Fe13Si3 (Pm-3m)

Fe13Si3 was derived from Fe13Ge3 (Pm-3m) by replacing Ge by Si.

We optimised the atoms and lattice with plane-wave PBEsol in VASP, keeping the symmetry. For comparison we relaxed it with the machine-learned potential SevenNet-0.

Computing times, on virtual CPUs of a shared server
Method | k-points | One run
PBEsol (VASP) | 6×6×6 | 3.9 min on 8 CPUs
SevenNet-0 | n/a | under 1 s on 1 CPU
One run is the wall time to compute the 16-atom cell from scratch, at fixed geometry with those k-points, plus any analysis of its bands, orbitals and charges, which differs between methods.

The density of states is a broadened average over interpolated bands, and can be 20% or more from the value at the Fermi level itself. The spins were started parallel, and another order may lie lower.

The crystal is cubic, Pm-3m (No. 221), with a = 5.544 Å. Its sites are Fe 8g (0.250, 0.250, 0.250), 3c (0, 1/2, 1/2), 1b (1/2, 1/2, 1/2), 1a (0, 0, 0); Si 3d (0, 0, 1/2).

Property | Method and value
Formation energy (eV/atom) | PBEsol gives −0.283, SevenNet-0 gives −0.259
Spin moment per atom (μB) | PBEsol gives 1.43
Volume per atom (Å³) | PBEsol gives 10.65, SevenNet-0 gives 11.23
Bulk modulus (GPa) | SevenNet-0 gives 174
Density of states within 0.4 eV of E_F (states/eV per atom) | PBEsol gives 0.88

It has no band gap in PBEsol, and the states at the Fermi level are mainly Fe d.

At 0 K, SevenNet-0 finds no imaginary vibration at the zone centre.